Crystal record: YCu2Sn (Fm-3m)

YCu2Sn was modelled from YCu2In (Fm-3m) by replacing In by Sn.

VASP relaxed the cell in PBEsol, with PBE PAW potentials (Cu, Y_sv, Sn_d), a 500 eV cutoff, Gaussian smearing of 0.1 eV. A copy was also relaxed with the machine-learned potential PET-OMAD-S.

Computing times, on virtual CPUs of a shared Intel Xeon server
Method | k-points | One run
PBEsol (VASP) | 10×10×10 | not given
r2SCAN (GPAW) | 10×10×10 | 4 min on 2 CPUs
PET-OMAD-S | n/a | under 1 s on 1 CPU
One run is the wall time to compute the 4-atom cell from scratch, at fixed geometry with those k-points, plus any analysis of its bands, orbitals and charges, which differs between methods.

The thermal expansion is from quasi-harmonic theory to first order, for the perfect crystal. Against 85 measured crystals, PBEsol's mean coefficient was typically 8% off in insulators and 12% in metals, mostly too low, and one time in ten a quarter off or more. The phonons were computed in supercells, with k-meshes of their own and a smearing of 0.3 eV. The learned potential's expansion is only a rough guide: typically 10% off PBEsol's, and at times a third or more. A metal's electrons add a small part, which the learned potential leaves out. The heat capacity is that of harmonic phonons and any free electrons at the static lattice, with the work of expansion. Against 97 measured crystals, PBEsol's heat capacity was typically 1.5% off, and one time in ten 5% or more.

The crystal is cubic (Fm-3m). Its primitive cell in JSON:
{"lattice_angstrom": [[0.0, 3.2685, 3.2685], [3.2685, 0.0, 3.2685], [3.2685, 3.2685, 0.0]], "species": ["Cu", "Cu", "Y", "Sn"], "fractional": [[0.75, 0.75, 0.75], [0.25, 0.25, 0.25], [0.5, 0.5, 0.5], [0.0, 0.0, 0.0]]}

Formation energy (eV/atom): PBEsol gives −0.404, PET-OMAD-S gives −0.410
Volume per atom (Å³): PBEsol gives 17.46, PET-OMAD-S gives 17.47
Mean linear thermal expansion coefficient at 300 K (10⁻⁶/K): PBEsol gives 17.0, PET-OMAD-S gives 17.2
Heat capacity at constant pressure at 300 K (J/(K·mol of atoms)): PBEsol gives 25.1, PET-OMAD-S gives 24.9

It has no band gap in PBEsol.

At 0 K, PBEsol finds no imaginary vibration at the zone centre.